Computed properties of Ta6C5Si (C2/m)

The starting structure is that of TaC (Fm-3m), with 1/6 of the C replaced by Si in one ordered arrangement.

Structure relaxed by PBE in a DFT program. Relaxed separately: the machine-learned potential PET-OMAD-S.

Computing times, on virtual CPUs of a shared Intel Xeon (Granite Rapids) server
Method | k-points | One run
PBE | 8×8×5 | 1.9 min on 1 CPU
r2SCAN+D3(BJ)-ATM | 8×8×5 | 5.5 min on 1 CPU
PET-OMAD-S | n/a | under 1 s on 1 CPU
One run is the wall time to compute the 12-atom cell from scratch, at fixed geometry with those k-points, plus any analysis of its bands, orbitals and charges, which differs between methods.

The density of states is a broadened average over interpolated bands, and can be 20% or more from the value at the Fermi level itself. The formation energy's elemental references include diamond-cubic C.

Property | Method and value
Formation energy (eV/atom) | PBE gives −0.350, PET-OMAD-S gives −0.403
Volume per atom (Å³) | PBE gives 12.16, PET-OMAD-S gives 11.87
Bulk modulus (GPa) | PET-OMAD-S gives 270
Density of states within 0.4 eV of E_F (states/eV per atom) | PBE gives 0.36
Highest phonon at Γ (cm⁻¹) | PBE gives 623, PET-OMAD-S gives 676

It has no band gap in PBE, and the states at the Fermi level are mainly Ta d.

At 0 K, PBE finds no imaginary vibration at the zone centre.

The crystal is monoclinic (C2/m). Its primitive cell in fractional coordinates:
a, b, c = 5.617, 5.617, 6.516 Å; α, β, γ = 106.81°, 106.81°, 48.46°
C 0.5 0.5 0
C 0.8405 0.8405 0.1682
C 0.1686 0.1686 0.3315
C 0.8314 0.8314 0.6685
C 0.1595 0.1595 0.8318
Si 0.5 0.5 0.5
Ta 0 0 0
Ta 0 0 0.5
Ta 0.3237 0.3237 0.6838
Ta 0.6786 0.6786 0.856
Ta 0.3214 0.3214 0.144
Ta 0.6763 0.6763 0.3162